Cu2BiSbO4 (P21/m)

This crystal was modelled from Cu2BiSbS4 (P21/m; itself made from CuSbS2 by substitution) by replacing S by O.

Method
We optimised the atoms and lattice with plane-wave PBE+D3(BJ) in VASP, keeping the symmetry. We then ran the hybrid HSE06 (VASP) on the result. For comparison we relaxed it with the machine-learned potential SevenNet-0+D3(BJ).

Computing times, on virtual CPUs of a shared server
Method | k-points | One run
PBE+D3(BJ) (VASP) | 5×7×2 | 3.4 min on 4 CPUs
HSE06 (VASP) | 3×4×1 | 8.5 min on 6 CPUs
SevenNet-0+D3(BJ) | n/a | under 1 s on 1 CPU
One run is the wall time to compute the 16-atom cell from scratch, at fixed geometry with those k-points, plus any analysis of its bands, orbitals and charges, which differs between methods.

A machine-learned potential finds that this structure, once disturbed, distorts and gains at least 19 meV per atom. Spin-orbit coupling is left out of the properties listed below, though the crystal holds Bi. In PBE+D3(BJ), the conduction edge lies off the points of symmetry and was only roughly located, which at times puts the electron mass 10% or more off.

Properties
Method | Band gap (eV) | Formation energy (eV/atom) | Volume per atom (Å³) | Harmonic-mean electron mass (m_e)
PBE+D3(BJ) | 0.54 | −0.765 | 14.16 | 0.854
HSE06 | 1.26 | n/a | n/a | n/a
SevenNet-0+D3(BJ) | n/a | −0.799 | 13.85 | n/a

In PBE+D3(BJ) the gap is nearly direct; the valence edge is mainly Cu d.

Stability
At 0 K, SevenNet-0+D3(BJ) finds it unstable, with imaginary vibration at the zone centre (down to 34i cm⁻¹).

Structure
{"space_group": "P21/m (No. 11)", "abc_angstrom": [5.281, 3.56, 12.046], "angles": [90, 90.64, 90], "sites": [["O", "2e", 0.396, 0.75, 0.0954], ["O", "2e", 0.1495, 0.25, 0.5913], ["O", "2e", 0.8213, 0.25, 0.1721], ["O", "2e", 0.3165, 0.25, 0.3125], ["Cu", "2e", 0.7091, 0.25, 0.3366], ["Cu", "2e", 0.2361, 0.25, 0.1464], ["Sb", "2e", 0.2309, 0.25, 0.9219], ["Bi", "2e", 0.2558, 0.75, 0.4217]]}